Relaxed structures: GaAlNP

Biaxial strain was applied to GaAlNP in the (001) plane. Positive strain is tensile. Indices refer to the conventional cell of the ordered crystal (Pmc21). The atoms and the rest of the lattice relaxed, so that the only stress is the imposed one.

GaAlNP (Pmc21), -1.5% biaxial strain in the (001) plane, relaxed in PBEsol (VASP):
{"group": "Pmc2_1", "cell": {"a": 3.453, "b": 5.947, "c": 5.729}, "sites": [["Al", "2b", 0.5, 0.1285, 0.5395], ["Ga", "2a", 0, 0.2962, 0.9673], ["N", "2b", 0.5, 0.145, 0.8703], ["P", "2a", 0, 0.3272, 0.3729]]}

GaAlNP (Pmc21), -0.75% biaxial strain in the (001) plane, relaxed in PBEsol (VASP):
{"group": "Pmc2_1", "cell": {"a": 3.48, "b": 5.993, "c": 5.707}, "sites": [["Al", "2b", 0.5, 0.1289, 0.5382], ["Ga", "2a", 0, 0.2955, 0.967], ["N", "2b", 0.5, 0.1445, 0.8706], ["P", "2a", 0, 0.3279, 0.3742]]}

GaAlNP (Pmc21), +0.75% biaxial strain in the (001) plane, relaxed in PBEsol (VASP):
{"group": "Pmc2_1", "cell": {"a": 3.532, "b": 6.083, "c": 5.665}, "sites": [["Al", "2b", 0.5, 0.1294, 0.5356], ["Ga", "2a", 0, 0.2943, 0.9663], ["N", "2b", 0.5, 0.1435, 0.8711], ["P", "2a", 0, 0.3291, 0.3769]]}

GaAlNP (Pmc21), +1.5% biaxial strain in the (001) plane, relaxed in PBEsol (VASP):
{"group": "Pmc2_1", "cell": {"a": 3.558, "b": 6.128, "c": 5.644}, "sites": [["Al", "2b", 0.5, 0.1296, 0.5344], ["Ga", "2a", 0, 0.2938, 0.966], ["N", "2b", 0.5, 0.143, 0.8714], ["P", "2a", 0, 0.3295, 0.3782]]}

GaAlNP (Pmc21), +1.5% biaxial strain in the (001) plane, other dimensions held, relaxed in PBEsol (VASP):
{"group": "Pmc2_1", "cell": {"a": 3.558, "b": 6.128, "c": 5.686}, "sites": [["Al", "2b", 0.5, 0.1292, 0.5352], ["Ga", "2a", 0, 0.2944, 0.9665], ["N", "2b", 0.5, 0.1431, 0.8709], ["P", "2a", 0, 0.3287, 0.3774]]}
